Relaxed structures: MgIr2Sn2

In MgIr2Sn2, every Sn atom was replaced by Al, Si, Ge or Pb. Each began in the structure of MgIr2Sn2, and the atoms and the lattice relaxed within its symmetry.

MgIr2Sn2 (Pmmn), relaxed in r2SCAN+rVV10+SOC:
{"group": "Pmmn", "origin": 2, "cell": {"a": 4.307, "b": 4.443, "c": 9.716}, "sites": [["Ir", "2b", 0.25, 0.75, 0.66], ["Ir", "2b", 0.25, 0.75, 0.9974], ["Mg", "2a", 0.25, 0.25, 0.8256], ["Sn", "2a", 0.25, 0.25, 0.1687], ["Sn", "2a", 0.25, 0.25, 0.5105]]}

MgIr2Al2 (Pmmn), relaxed in PBEsol:
{"group": "Pmmn", "origin": 2, "cell": {"a": 4.142, "b": 4.259, "c": 9.041}, "sites": [["Al", "2a", 0.25, 0.25, 0.163], ["Al", "2a", 0.25, 0.25, 0.4986], ["Ir", "2b", 0.25, 0.75, 0.6545], ["Ir", "2b", 0.25, 0.75, 0.9961], ["Mg", "2a", 0.25, 0.25, 0.8189]]}

MgIr2Al2 (Pmmn), relaxed in r2SCAN+rVV10+SOC:
{"group": "Pmmn", "origin": 2, "cell": {"a": 4.143, "b": 4.25, "c": 9.03}, "sites": [["Al", "2a", 0.25, 0.25, 0.1632], ["Al", "2a", 0.25, 0.25, 0.4981], ["Ir", "2b", 0.25, 0.75, 0.6548], ["Ir", "2b", 0.25, 0.75, 0.9961], ["Mg", "2a", 0.25, 0.25, 0.8193]]}

MgIr2Si2 (Pmmn), unstable to distortion according to a learned potential, relaxed in PBEsol:
{"group": "Pmmn", "origin": 2, "cell": {"a": 3.834, "b": 4.233, "c": 9.378}, "sites": [["Ir", "2b", 0.25, 0.75, 0.6422], ["Ir", "2b", 0.25, 0.75, 0.9927], ["Mg", "2a", 0.25, 0.25, 0.8054], ["Si", "2a", 0.25, 0.25, 0.1577], ["Si", "2a", 0.25, 0.25, 0.511]]}

MgIr2Si2 (Pmmn), unstable to distortion according to a learned potential, relaxed in r2SCAN+rVV10+SOC:
{"group": "Pmmn", "origin": 2, "cell": {"a": 3.856, "b": 4.218, "c": 9.322}, "sites": [["Ir", "2b", 0.25, 0.75, 0.6429], ["Ir", "2b", 0.25, 0.75, 0.9937], ["Mg", "2a", 0.25, 0.25, 0.8059], ["Si", "2a", 0.25, 0.25, 0.1575], ["Si", "2a", 0.25, 0.25, 0.5102]]}

MgIr2Ge2 (Pmmn), relaxed in PBEsol:
{"group": "Pmmn", "origin": 2, "cell": {"a": 3.939, "b": 4.338, "c": 9.48}, "sites": [["Ge", "2a", 0.25, 0.25, 0.1643], ["Ge", "2a", 0.25, 0.25, 0.5135], ["Ir", "2b", 0.25, 0.75, 0.6474], ["Ir", "2b", 0.25, 0.75, 0.9923], ["Mg", "2a", 0.25, 0.25, 0.8118]]}

MgIr2Ge2 (Pmmn), relaxed in r2SCAN+rVV10+SOC:
{"group": "Pmmn", "origin": 2, "cell": {"a": 3.933, "b": 4.335, "c": 9.476}, "sites": [["Ge", "2a", 0.25, 0.25, 0.1639], ["Ge", "2a", 0.25, 0.25, 0.5147], ["Ir", "2b", 0.25, 0.75, 0.647], ["Ir", "2b", 0.25, 0.75, 0.993], ["Mg", "2a", 0.25, 0.25, 0.8116]]}

MgIr2Pb2 (Pmmn), relaxed in PBEsol:
{"group": "Pmmn", "origin": 2, "cell": {"a": 4.453, "b": 4.522, "c": 9.992}, "sites": [["Ir", "2b", 0.25, 0.75, 0.6693], ["Ir", "2b", 0.25, 0.75, 0.9955], ["Mg", "2a", 0.25, 0.25, 0.8338], ["Pb", "2a", 0.25, 0.25, 0.1698], ["Pb", "2a", 0.25, 0.25, 0.5112]]}

MgIr2Pb2 (Pmmn), relaxed in r2SCAN+rVV10+SOC:
{"group": "Pmmn", "origin": 2, "cell": {"a": 4.412, "b": 4.539, "c": 10.003}, "sites": [["Ir", "2b", 0.25, 0.75, 0.6676], ["Ir", "2b", 0.25, 0.75, 0.9965], ["Mg", "2a", 0.25, 0.25, 0.833], ["Pb", "2a", 0.25, 0.25, 0.17], ["Pb", "2a", 0.25, 0.25, 0.5136]]}

MgIr2Pb2 (Pmmn), held on the lattice of MgIr2Sn2, relaxed in r2SCAN:
{"group": "Pmmn", "origin": 2, "cell": {"a": 4.317, "b": 4.46, "c": 9.763}, "sites": [["Ir", "2b", 0.25, 0.75, 0.6676], ["Ir", "2b", 0.25, 0.75, 0.998], ["Mg", "2a", 0.25, 0.25, 0.8312], ["Pb", "2a", 0.25, 0.25, 0.171], ["Pb", "2a", 0.25, 0.25, 0.5138]]}

MgIr2Pb2 (Pmmn), held on the lattice of MgIr2Sn2, relaxed in PBEsol:
{"group": "Pmmn", "origin": 2, "cell": {"a": 4.304, "b": 4.447, "c": 9.735}, "sites": [["Ir", "2b", 0.25, 0.75, 0.668], ["Ir", "2b", 0.25, 0.75, 0.9974], ["Mg", "2a", 0.25, 0.25, 0.8301], ["Pb", "2a", 0.25, 0.25, 0.171], ["Pb", "2a", 0.25, 0.25, 0.5127]]}

MgIr2Pb2 (Pmmn), held on the lattice of MgIr2Sn2, relaxed in r2SCAN+rVV10+SOC:
{"group": "Pmmn", "origin": 2, "cell": {"a": 4.307, "b": 4.443, "c": 9.716}, "sites": [["Ir", "2b", 0.25, 0.75, 0.6672], ["Ir", "2b", 0.25, 0.75, 0.9976], ["Mg", "2a", 0.25, 0.25, 0.8299], ["Pb", "2a", 0.25, 0.25, 0.1714], ["Pb", "2a", 0.25, 0.25, 0.5135]]}
